Computed properties of Cd8Se4TeS3 (R3m)

Cd8Se4TeS3 was modelled from Hg2SeTe (R3m; itself made from HgTe by substitution) by replacing Hg by Cd, then replacing 75% of the Te by S in an ordered pattern.

Our DFT code relaxed the cell in PBE, with our DFT code's soft PAW datasets, plane waves to 420 eV, Gaussian smearing of 0.02 eV. A copy was also relaxed with the machine-learned potential PET-OMAD-S.

Computing times, on virtual CPUs of a shared Intel Xeon (Granite Rapids) server
Method | k-points | One run
PBE (our DFT code) | 3×3×3 | 3.1 min on 1 CPU
PET-OMAD-S | n/a | under 1 s on 1 CPU
One run is the wall time to compute the 16-atom cell from scratch, at fixed geometry with those k-points, plus any analysis of its bands, orbitals and charges, which differs between methods.

Spin-orbit coupling is left out of the properties listed below, though the crystal holds Te. The formation energy's elemental references include the S8 molecule.

Property | PBE | PET-OMAD-S
Band gap (eV) | 0.42 | n/a
Formation energy (eV/atom) | −0.600 | −0.550
Volume per atom (Å³) | 29.06 | 27.51
Bulk modulus (GPa) | n/a | 53

In PBE the gap is direct in this ordered cell; the valence edge is mainly Se p and Te p; the conduction edge is mainly Cd s. Local-orbital LDA in the program CP2K disagrees on the band gap, giving 0.14 eV.

At 0 K, PET-OMAD-S finds no imaginary vibration at the zone centre. Its PBE energy of mixing from Cd2SeTe and Cd2SeS in the R3m structure is +8 meV/atom.

The crystal is trigonal (R3m). Its primitive cell in extended XYZ format, in Å:
16
Lattice="0 -5.0198 7.1013 4.3473 2.5099 7.1013 -4.3473 2.5099 7.1013" pbc="T T T"
Se 0 0 2.654
Se 0 2.531 9.758
Se -2.192 -1.266 9.758
Se 2.192 -1.266 9.758
S 2.183 1.261 6.219
S -2.183 1.261 6.219
S 0 -2.521 6.219
Te 0 0 13.327
Cd 0 0 21.25
Cd 0 2.357 7.08
Cd -2.041 -1.179 7.08
Cd 2.041 -1.179 7.08
Cd 2.164 1.249 3.625
Cd -2.164 1.249 3.625
Cd 0 0 10.548
Cd 0 -2.499 3.625